Trigonal La2Ge2S from first principles

This crystal was built from La2Ge2Te (C2/m) by replacing Te by S.

Method
Structure relaxed by r2SCAN in a DFT program. Relaxed separately: the hybrid HSE06, PBEsol and the machine-learned potential PET-OMAD-S.

Computing times, on virtual CPUs of a shared AMD EPYC server
Method | k-points | One run
r2SCAN | 10×10×10 | 68 s on 1 CPU
PBEsol | 10×10×10 | 39 s on 1 CPU
r2SCAN+SOC | 10×10×10 | 58 s on 2 CPUs
HSE06 | 8×8×8 | 53 s on 6 CPUs
PET-OMAD-S | n/a | under 1 s on 1 CPU
One run is the wall time to compute the 5-atom cell from scratch, at fixed geometry with those k-points, plus any analysis of its bands, orbitals and charges, which differs between methods.

The formation energy's elemental references include the S8 molecule. HSE06 tends to make a metal's bands too wide and its moments too large, so a GGA is often nearer to measurement. The density of states is a broadened average over interpolated bands, and can be 20% or more from the value at the Fermi level itself.

Structure
data_La2Ge2S
_symmetry_space_group_name_H-M 'R-3m'
_symmetry_Int_Tables_number 166
_cell_length_a 4.307
_cell_length_b 4.307
_cell_length_c 23.194
_cell_angle_alpha 90
_cell_angle_beta 90
_cell_angle_gamma 120
loop_
_atom_site_label
_atom_site_fract_x
_atom_site_fract_y
_atom_site_fract_z
Ge1 0 0 0.1729
S1 0 0 0
La1 0 0 0.4093

Properties
Formation energy (eV/atom): r2SCAN gives −1.424, HSE06 gives −1.385, PBEsol gives −1.320, PET-OMAD-S gives −1.297
Volume per atom (Å³): r2SCAN gives 24.84, HSE06 gives 24.62, PBEsol gives 23.80, PET-OMAD-S gives 23.96
Bulk modulus (GPa): HSE06 gives 71, PBEsol gives 76, PET-OMAD-S gives 74
Density of states at E_F (states/eV per atom): r2SCAN gives 0.33, HSE06 gives 0.24, PBEsol gives 0.36
Highest phonon at Γ (cm⁻¹): r2SCAN gives 223, HSE06 gives 226, PBEsol gives 232, PET-OMAD-S gives 213

It has no band gap in r2SCAN, and the states at the Fermi level are mainly La d and Ge p. It has none in HSE06 either.

Stability
At 0 K, r2SCAN finds no imaginary vibration at the zone centre.